Computed properties of Cd3Hg3SeTe5 (Pmm2)

The starting structure is that of CdTe (F-43m), with 1/6 of the Te replaced by Se and 1/2 of the Cd replaced by Hg in one ordered arrangement.

r2SCAN: meta-GGA DFT (our DFT code), gave the structure
HSE06: hybrid DFT (VASP), at the r2SCAN geometry

Computing times, on virtual CPUs of a shared AMD EPYC server
Method | k-points | One run
r2SCAN (our DFT code) | 6×6×1 | 2 min on 1 CPU
r2SCAN+D4 (our DFT code) | 6×6×1 | 76 s on 1 CPU
OFR2 (VASP) | 6×6×1 | not given
PBE0 (VASP) | 3×3×1 | not given
HSE06 (VASP) | 3×3×1 | not given
One run is the wall time to compute the 12-atom cell from scratch, at fixed geometry with those k-points, plus any analysis of its bands, orbitals and charges, which differs between methods.

Spin-orbit coupling is left out of the properties listed below, though the crystal holds Hg and Te. For the thermal conductivity, force constants were fitted to randomly displaced supercells, with k-meshes of their own, for the phonons' Boltzmann equation with three-phonon, four-phonon and isotope scattering. The crystal is perfect, ordered and at its 0 K volume, and conduction and scattering by electrons are left out. With r2SCAN or PBEsol, half of about 90 measured crystals came within a fifth and nine in ten within a factor of 2, not counting the softest and most anharmonic, for which no value is given. Heat that tunnels between modes is added, by Wigner's formula. Where a gap was too narrow for Born charges, long-range dipole forces are left out, which in tests changed a value by up to about 10%. A random alloy can conduct several times less than an ordered one, and tens of times less if its masses differ widely. A learned potential lacks long-range dipole forces, and is typically 10 to 25% from DFT.

Property | r2SCAN | HSE06
Band gap (eV) | 0.20 | 0.60
Formation energy (eV/atom) | −0.394 | n/a
Volume per atom (Å³) | 34.28 | n/a
Mean lattice thermal conductivity at 300 K (W/(m K)) | 0.779 | n/a

The r2SCAN gap is so narrow that the bands may be crossed or inverted. PBE0 typically makes a semiconductor's gap 0.5 eV too wide. The hybrid PBE0 in the program VASP disagrees on the band gap, giving 1.14 eV. PBEsol in our DFT code disagrees on the mean lattice thermal conductivity at 300 K, giving 1.200 W/(m K).

At 0 K, r2SCAN finds no imaginary vibration at the zone centre.

The crystal is orthorhombic (Pmm2). Its primitive cell in POSCAR format:
Cd3Hg3SeTe5
1.0
4.6046 0 0
0 4.607 0
0 0 19.3929
Se Cd Te Hg
1 3 5 3
Direct
0 0.5 0.2485
0 0 0.0066
0.5 0.5 0.1764
0 0 0.6648
0.5 0 0.4083
0 0.5 0.5796
0.5 0 0.7497
0 0.5 0.9214
0.5 0 0.0915
0 0 0.3237
0.5 0.5 0.4938
0.5 0.5 0.8358